Crystal record: BeHg2Zn2Te5 (R3m)

The starting structure is that of HgTe (F-43m), with 2/5 of the Hg replaced by Zn and 1/5 of the Hg replaced by Be in one ordered arrangement.

Method
PBE: plane-wave DFT (VASP), gave the structure
PET-MAD-S 1.6+D3(BJ): machine-learned potential, relaxed for itself

Computing times, on virtual CPUs of a shared server
Method | k-points | One run
PBE (VASP) | 7×7×7 | 4.4 min on 2 CPUs
PET-MAD-S 1.6+D3(BJ) | n/a | under 1 s on 1 CPU
One run is the wall time to compute the 10-atom cell from scratch, at fixed geometry with those k-points, plus any analysis of its bands, orbitals and charges, which differs between methods.

Spin-orbit coupling is left out of the properties listed below, though the crystal holds Hg and Te.

Properties
Property | PBE | PET-MAD-S 1.6+D3(BJ)
Band gap (eV) | 0.04 | n/a
Formation energy (eV/atom) | −0.264 | −0.345
Volume per atom (Å³) | 30.96 | 29.47
Bulk modulus (GPa) | 40 | 47
Shear modulus (GPa) | 18 | 20
Highest TO phonon at Γ (cm⁻¹) | 457 | 468

The PBE gap is so narrow that the bands may be crossed or inverted.

Stability
At 0 K, PBE finds no imaginary vibration at the zone centre.

Structure
The crystal is trigonal (R3m). Its primitive cell in POSCAR format:
BeHg2Zn2Te5
1.0
-4.4246 0 0
2.2123 -3.8318 0
2.2123 1.2773 18.2632
Be Zn Te Hg
1 2 5 2
Direct
0.3992 0.1996 0.5988
0.1891 0.5946 0.7837
0.6115 0.8057 0.4172
0.8876 0.9438 0.8314
0.0913 0.5456 0.6369
0.3101 0.155 0.4651
0.5144 0.7572 0.2716
0.7014 0.3507 0.0521
0.9911 0.9956 0.9866
0.8044 0.4022 0.2065

Be has 4 Te at 2.44 to 2.65 Å; Zn has 4 Te at 2.66 to 2.70 Å; Hg has 4 Te at 2.82 to 2.84 Å.